Relaxed structures: RhCo

In RhCo, one Co atom in 18 was replaced by Fe, Ni or Ru. All runs used one cell of 36 atoms, in which the atoms and the lattice relaxed.

Fe substituting for Co in RhCo (P-6m2), 1 in 18, spin-polarized, relaxed in PBEsol:
{"group": "P-6m2", "cell": {"a": 7.86, "c": 8.277}, "sites": [["Co", "1b", 0, 0, 0.5], ["Co", "1c", "1/3", "2/3", 0], ["Co", "1d", "1/3", "2/3", 0.5], ["Co", "1e", "2/3", "1/3", 0], ["Co", "1f", "2/3", "1/3", 0.5], ["Co", "6l", 0.3357, 0.0004, 0], ["Co", "6m", 0.3342, 0.0009, 0.5], ["Fe", "1a", 0, 0, 0], ["Rh", "6n", 0.1112, 0.5556, 0.2503], ["Rh", "6n", 0.1114, 0.2227, 0.2506], ["Rh", "6n", 0.4442, 0.2221, 0.2499]]}

Ni substituting for Co in RhCo (P-6m2), 1 in 18, spin-polarized, relaxed in PBEsol:
{"group": "P-6m2", "cell": {"a": 7.859, "c": 8.273}, "sites": [["Co", "1b", 0, 0, 0.5], ["Co", "1c", "1/3", "2/3", 0], ["Co", "1d", "1/3", "2/3", 0.5], ["Co", "1e", "2/3", "1/3", 0], ["Co", "1f", "2/3", "1/3", 0.5], ["Co", "6l", 0.0011, 0.3341, 0], ["Co", "6m", 0.0008, 0.3334, 0.5], ["Ni", "1a", 0, 0, 0], ["Rh", "6n", 0.111, 0.5555, 0.2501], ["Rh", "6n", 0.1111, 0.2222, 0.2506], ["Rh", "6n", 0.4444, 0.2222, 0.25]]}

Ru substituting for Co in RhCo (P-6m2), 1 in 18, spin-polarized, relaxed in PBEsol:
{"group": "P-6m2", "cell": {"a": 7.869, "c": 8.279}, "sites": [["Co", "1b", 0, 0, 0.5], ["Co", "1c", "1/3", "2/3", 0], ["Co", "1d", "1/3", "2/3", 0.5], ["Co", "1e", "2/3", "1/3", 0], ["Co", "1f", "2/3", "1/3", 0.5], ["Co", "6l", 0.3368, 0.0002, 0], ["Co", "6m", 0.3335, 0.0011, 0.5], ["Rh", "6n", 0.1111, 0.5555, 0.2511], ["Rh", "6n", 0.1123, 0.2245, 0.2505], ["Rh", "6n", 0.4449, 0.2225, 0.2501], ["Ru", "1a", 0, 0, 0]]}
